Relaxed structures: Fe3PtNi2

Films of Fe3PtNi2 with (100) faces were cut to different thicknesses. Each has the bulk's composition, and bare surfaces. Indices refer to the conventional cell of the ordered crystal (C2/m). On the tetragonal axes of the simpler crystal in which Ni and Pt aren't told apart, (100) is of the type {112}. The in-plane lattice was held at the bulk's, and all atoms relaxed.

Fe3PtNi2 (C2/m), spin-polarized, relaxed in PBEsol (VASP):
{"group": "C2/m", "cell": {"a": 8.103, "b": 3.579, "c": 5.113, "beta": 109.03}, "sites": [["Fe", "2b", 0, 0.5, 0], ["Fe", "4i", 0.1657, 0, 0.3219], ["Ni", "4i", 0.1708, 0, 0.8416], ["Pt", "2d", 0, 0.5, 0.5]]}

The (100) surface of Fe3PtNi2 (C2/m), 3.8 Å film, spin-polarized, relaxed in PBEsol (VASP):
6
Lattice="3.5791 0 0 0 5.1131 0 0 0 15.617" pbc="T T F"
Fe 1.79 2.567 6.637
Ni 1.79 4.96 6.647
Pt 0 1.235 7.808
Fe 0 3.792 7.808
Ni 1.79 2.623 8.97
Fe 1.79 5.016 8.98

The (100) surface of Fe3PtNi2 (C2/m), 7.7 Å film, spin-polarized, relaxed in PBEsol (VASP):
12
Lattice="3.5791 0 0 0 5.1131 0 0 0 19.4471" pbc="T T F"
Fe 1.79 2.614 6.639
Ni 1.79 4.974 6.685
Pt 0 1.258 7.723
Fe 0 3.817 7.85
Ni 1.79 2.532 9.105
Fe 1.79 5.014 9.124
Fe 0 1.248 10.323
Ni 0 3.73 10.343
Fe 1.79 2.445 11.597
Pt 1.79 5.004 11.724
Ni 0 1.288 12.762
Fe 0 3.648 12.808

The (100) surface of Fe3PtNi2 (C2/m), 11.5 Å film, spin-polarized, relaxed in PBEsol (VASP):
18
Lattice="3.5791 0 0 0 5.1131 0 0 0 23.2772" pbc="T T F"
Fe 1.79 2.612 6.637
Ni 1.79 4.973 6.669
Pt 0 1.257 7.717
Fe 0 3.814 7.843
Ni 1.79 2.528 9.11
Fe 1.79 5.008 9.091
Fe 0 1.255 10.337
Ni 0 3.727 10.339
Fe 1.79 2.47 11.639
Pt 1.79 5.027 11.639
Ni 0 1.214 12.938
Fe 0 3.685 12.941
Ni 1.79 2.413 14.167
Fe 1.79 5.046 14.186
Fe 0 1.127 15.434
Pt 0 3.684 15.56
Fe 1.79 2.329 16.641
Ni 1.79 5.081 16.608

The (100) surface of Fe3PtNi2 (C2/m), 15.3 Å film, spin-polarized, relaxed in PBEsol (VASP):
24
Lattice="3.5791 0 0 0 5.1131 0 0 0 27.1073" pbc="T T F"
Fe 1.79 2.612 6.637
Ni 1.79 4.974 6.667
Pt 0 1.257 7.718
Fe 0 3.815 7.842
Ni 1.79 2.527 9.11
Fe 1.79 5.008 9.088
Fe 0 1.253 10.338
Ni 0 3.726 10.337
Fe 1.79 2.465 11.636
Pt 1.79 5.027 11.639
Ni 0 1.208 12.945
Fe 0 3.676 12.91
Ni 1.79 2.411 14.163
Fe 1.79 5.056 14.197
Fe 0 1.154 15.471
Pt 0 3.706 15.469
Fe 1.79 2.366 16.769
Ni 1.79 5.007 16.77
Ni 0 1.093 17.998
Fe 0 3.725 18.019
Fe 1.79 4.918 19.265
Pt 1.79 2.362 19.389
Ni 0 3.758 20.44
Fe 0 1.007 20.47
